Relaxed structures: Nb4C2SiGe

Films of Nb4C2SiGe with (11-20) faces were cut to different thicknesses. Each has the bulk's composition, and bare surfaces. The in-plane lattice was held at the bulk's, and all atoms relaxed.

Nb4C2SiGe (P-6m2), relaxed in r2SCAN+D3(BJ):
{"group": "P-6m2", "cell": {"a": 3.231, "c": 12.347}, "sites": [["C", "2h", "1/3", "2/3", 0.2524], ["Ge", "1e", "2/3", "1/3", 0], ["Nb", "2g", 0, 0, 0.1579], ["Nb", "2i", "2/3", "1/3", 0.3488], ["Si", "1b", 0, 0, 0.5]]}

The (11-20) surface of Nb4C2SiGe (P-6m2), 4.8 Å film, relaxed in r2SCAN:
24
Lattice="12.3904 0 0 0 5.6242 0 0 0 16.2012" pbc="T T F"
Ge 0 2.426 6.314
Si 6.195 1.348 6.416
Nb 2.11 0.865 6.568
Nb 10.281 0.865 6.568
Nb 4.139 2.883 6.587
Nb 8.251 2.883 6.587
C 3.118 4.691 6.609
C 9.273 4.691 6.609
Ge 0 0.223 8.101
C 3.107 1.869 8.101
C 9.284 1.869 8.101
Si 6.195 3.467 8.101
Nb 1.776 3.763 8.101
Nb 10.614 3.763 8.101
Nb 4.484 5.617 8.101
Nb 7.906 5.617 8.101
Nb 2.11 0.865 9.633
Nb 10.281 0.865 9.633
Nb 4.139 2.883 9.615
Nb 8.251 2.883 9.615
C 3.118 4.691 9.592
C 9.273 4.691 9.592
Si 6.195 1.348 9.786
Ge 0 2.426 9.887

The (11-20) surface of Nb4C2SiGe (P-6m2), 4.8 Å film, relaxed in PBEsol:
24
Lattice="12.4879 0 0 0 5.5447 0 0 0 16.2012" pbc="T T F"
Ge 0 2.429 6.376
Si 6.244 1.301 6.473
Nb 2.109 0.854 6.586
Nb 10.379 0.854 6.586
Nb 4.184 2.84 6.596
Nb 8.304 2.84 6.596
C 3.145 4.626 6.615
C 9.343 4.626 6.615
Nb 4.485 0.004 8.101
Nb 8.003 0.004 8.101
Ge 0 0.189 8.101
C 3.14 1.84 8.101
C 9.348 1.84 8.101
Si 6.244 3.448 8.101
Nb 1.824 3.688 8.101
Nb 10.664 3.688 8.101
Nb 2.109 0.854 9.615
Nb 10.379 0.854 9.615
Nb 4.184 2.84 9.605
Nb 8.304 2.84 9.605
C 3.145 4.626 9.586
C 9.343 4.626 9.586
Si 6.244 1.301 9.729
Ge 0 2.429 9.825

The (11-20) surface of Nb4C2SiGe (P-6m2), 4.8 Å film, relaxed in r2SCAN+D3(BJ):
24
Lattice="12.3471 0 0 0 5.5964 0 0 0 16.2012" pbc="T T F"
Ge 0 2.427 6.305
Si 6.174 1.326 6.403
Nb 2.098 0.863 6.566
Nb 10.249 0.863 6.566
Nb 4.131 2.866 6.584
Nb 8.216 2.866 6.584
C 3.106 4.667 6.609
C 9.241 4.667 6.609
Ge 0 0.23 8.101
C 3.097 1.861 8.101
C 9.251 1.861 8.101
Si 6.174 3.443 8.101
Nb 1.766 3.744 8.101
Nb 10.581 3.744 8.101
Nb 4.472 5.591 8.101
Nb 7.875 5.591 8.101
Nb 2.098 0.863 9.635
Nb 10.249 0.863 9.635
Nb 4.131 2.866 9.617
Nb 8.216 2.866 9.617
C 3.106 4.667 9.592
C 9.241 4.667 9.592
Si 6.174 1.326 9.798
Ge 0 2.427 9.896

The (11-20) surface of Nb4C2SiGe (P-6m2), 6.4 Å film, relaxed in r2SCAN:
32
Lattice="12.3904 0 0 0 5.6242 0 0 0 17.8018" pbc="T T F"
Ge 0 2.457 6.388
Si 6.195 1.361 6.548
Nb 2.096 0.869 6.555
Nb 10.295 0.869 6.555
Nb 4.138 2.879 6.569
Nb 8.252 2.879 6.569
C 3.117 4.701 6.58
C 9.273 4.701 6.58
Ge 0 0.09 7.944
Si 6.195 3.616 7.939
C 3.11 1.862 8.126
C 9.281 1.862 8.126
Nb 1.87 3.752 8.097
Nb 10.52 3.752 8.097
Nb 4.387 5.61 8.108
Nb 8.004 5.61 8.108
Nb 1.87 0.94 9.705
Nb 10.52 0.94 9.705
Nb 4.387 2.798 9.694
Nb 8.004 2.798 9.694
C 3.11 4.674 9.676
C 9.281 4.674 9.676
Si 6.195 0.804 9.862
Ge 0 2.902 9.858
Nb 4.138 0.067 11.233
Nb 8.252 0.067 11.233
C 3.117 1.889 11.222
C 9.273 1.889 11.222
Nb 2.096 3.681 11.247
Nb 10.295 3.681 11.247
Si 6.195 4.173 11.254
Ge 0 5.269 11.414

The (11-20) surface of Nb4C2SiGe (P-6m2), 6.4 Å film, relaxed in PBEsol:
32
Lattice="12.4879 0 0 0 5.5447 0 0 0 17.8018" pbc="T T F"
Ge 0 2.461 6.455
Nb 2.094 0.859 6.586
Nb 10.394 0.859 6.586
Si 6.244 1.309 6.623
Nb 4.188 2.835 6.596
Nb 8.3 2.835 6.596
C 3.142 4.632 6.597
C 9.346 4.632 6.597
Ge 0 0.069 7.962
Si 6.244 3.59 7.962
C 3.138 1.837 8.13
C 9.35 1.837 8.13
Nb 1.905 3.691 8.11
Nb 10.583 3.691 8.11
Nb 4.399 5.535 8.118
Nb 8.089 5.535 8.118
Nb 1.905 0.918 9.692
Nb 10.583 0.918 9.692
Nb 4.399 2.763 9.684
Nb 8.089 2.763 9.684
C 3.138 4.609 9.672
C 9.35 4.609 9.672
Si 6.244 0.818 9.84
Ge 0 2.841 9.84
Nb 4.188 0.062 11.205
Nb 8.3 0.062 11.205
C 3.142 1.86 11.204
C 9.346 1.86 11.204
Nb 2.094 3.631 11.216
Nb 10.394 3.631 11.216
Si 6.244 4.081 11.179
Ge 0 5.233 11.347

The (11-20) surface of Nb4C2SiGe (P-6m2), 6.4 Å film, relaxed in r2SCAN+D3(BJ):
32
Lattice="12.3471 0 0 0 5.5964 0 0 0 17.8018" pbc="T T F"
Ge 0 2.462 6.382
Si 6.174 1.335 6.538
Nb 2.083 0.866 6.552
Nb 10.264 0.866 6.552
Nb 4.13 2.862 6.566
Nb 8.218 2.862 6.566
C 3.107 4.677 6.577
C 9.24 4.677 6.577
Ge 0 0.095 7.946
Si 6.174 3.594 7.942
C 3.099 1.853 8.124
C 9.248 1.853 8.124
Nb 1.861 3.733 8.097
Nb 10.486 3.733 8.097
Nb 4.374 5.583 8.109
Nb 7.973 5.583 8.109
Nb 1.861 0.935 9.704
Nb 10.486 0.935 9.704
Nb 4.374 2.785 9.693
Nb 7.973 2.785 9.693
C 3.099 4.651 9.678
C 9.248 4.651 9.678
Si 6.174 0.796 9.86
Ge 0 2.893 9.856
Nb 4.13 0.064 11.236
Nb 8.218 0.064 11.236
C 3.107 1.879 11.224
C 9.24 1.879 11.224
Nb 2.083 3.665 11.25
Nb 10.264 3.665 11.25
Si 6.174 4.133 11.264
Ge 0 5.26 11.42

The (11-20) surface of Nb4C2SiGe (P-6m2), 8.0 Å film, relaxed in r2SCAN:
40
Lattice="12.3904 0 0 0 5.6242 0 0 0 19.4024" pbc="T T F"
Ge 0 2.464 6.358
Nb 2.087 0.865 6.539
Nb 10.303 0.865 6.539
Si 6.195 1.333 6.511
Nb 4.163 2.884 6.556
Nb 8.228 2.884 6.556
C 3.123 4.697 6.582
C 9.268 4.697 6.582
Ge 0 0.085 7.955
Si 6.195 3.622 7.974
C 3.113 1.866 8.083
C 9.277 1.866 8.083
Nb 1.861 3.756 8.081
Nb 10.529 3.756 8.081
Nb 4.404 5.614 8.092
Nb 7.986 5.614 8.092
Nb 1.985 0.93 9.701
Nb 10.405 0.93 9.701
Si 6.195 0.991 9.701
Ge 0 2.77 9.701
Nb 4.266 2.817 9.701
Nb 8.125 2.817 9.701
C 3.116 4.685 9.701
C 9.275 4.685 9.701
C 3.113 1.866 11.32
C 9.277 1.866 11.32
Nb 1.861 3.756 11.321
Nb 10.529 3.756 11.321
Nb 4.404 5.614 11.31
Nb 7.986 5.614 11.31
Ge 0 0.085 11.448
Si 6.195 3.622 11.428
Nb 4.163 2.884 12.846
Nb 8.228 2.884 12.846
C 3.123 4.697 12.821
C 9.268 4.697 12.821
Nb 2.087 0.865 12.863
Nb 10.303 0.865 12.863
Si 6.195 1.333 12.891
Ge 0 2.464 13.044

The (11-20) surface of Nb4C2SiGe (P-6m2), 8.0 Å film, relaxed in PBEsol:
40
Lattice="12.4879 0 0 0 5.5447 0 0 0 19.4024" pbc="T T F"
Ge 0 2.476 6.444
Nb 2.08 0.851 6.587
Nb 10.408 0.851 6.587
Si 6.244 1.284 6.595
Nb 4.214 2.844 6.593
Nb 8.274 2.844 6.593
C 3.149 4.631 6.606
C 9.339 4.631 6.606
Ge 0 0.065 7.984
Si 6.244 3.587 7.994
C 3.145 1.84 8.101
C 9.343 1.84 8.101
Nb 1.9 3.698 8.109
Nb 10.588 3.698 8.109
Nb 4.416 5.537 8.116
Nb 8.072 5.537 8.116
Nb 2.011 0.912 9.701
Nb 10.477 0.912 9.701
Si 6.244 0.974 9.701
Ge 0 2.725 9.701
Nb 4.296 2.778 9.701
Nb 8.192 2.778 9.701
C 3.145 4.618 9.701
C 9.342 4.618 9.701
C 3.145 1.84 11.302
C 9.343 1.84 11.302
Nb 1.9 3.698 11.293
Nb 10.588 3.698 11.293
Nb 4.416 5.537 11.287
Nb 8.072 5.537 11.287
Ge 0 0.065 11.418
Si 6.244 3.587 11.408
Nb 2.08 0.851 12.816
Nb 10.408 0.851 12.816
Si 6.244 1.284 12.808
Nb 4.214 2.844 12.809
Nb 8.274 2.844 12.809
C 3.149 4.631 12.797
C 9.339 4.631 12.797
Ge 0 2.476 12.959

The (11-20) surface of Nb4C2SiGe (P-6m2), 8.0 Å film, relaxed in r2SCAN+D3(BJ):
40
Lattice="12.3471 0 0 0 5.5964 0 0 0 19.4024" pbc="T T F"
Ge 0 2.469 6.358
Nb 2.075 0.863 6.538
Nb 10.272 0.863 6.538
Si 6.174 1.307 6.51
Nb 4.155 2.867 6.556
Nb 8.192 2.867 6.556
C 3.112 4.673 6.581
C 9.235 4.673 6.581
Ge 0 0.09 7.959
Si 6.174 3.601 7.981
C 3.102 1.858 8.083
C 9.245 1.858 8.083
Nb 1.853 3.737 8.084
Nb 10.494 3.737 8.084
Nb 4.389 5.586 8.096
Nb 7.958 5.586 8.096
Nb 1.973 0.926 9.701
Nb 10.374 0.926 9.701
Si 6.174 0.984 9.701
Ge 0 2.759 9.701
Nb 4.254 2.802 9.701
Nb 8.093 2.802 9.701
C 3.103 4.661 9.701
C 9.244 4.661 9.701
C 3.102 1.858 11.32
C 9.245 1.858 11.32
Nb 1.853 3.737 11.318
Nb 10.494 3.737 11.318
Nb 4.389 5.586 11.306
Nb 7.958 5.586 11.306
Ge 0 0.09 11.443
Si 6.174 3.601 11.421
Nb 4.155 2.867 12.846
Nb 8.192 2.867 12.846
C 3.112 4.673 12.821
C 9.235 4.673 12.821
Nb 2.075 0.863 12.865
Nb 10.272 0.863 12.865
Si 6.174 1.307 12.892
Ge 0 2.469 13.044
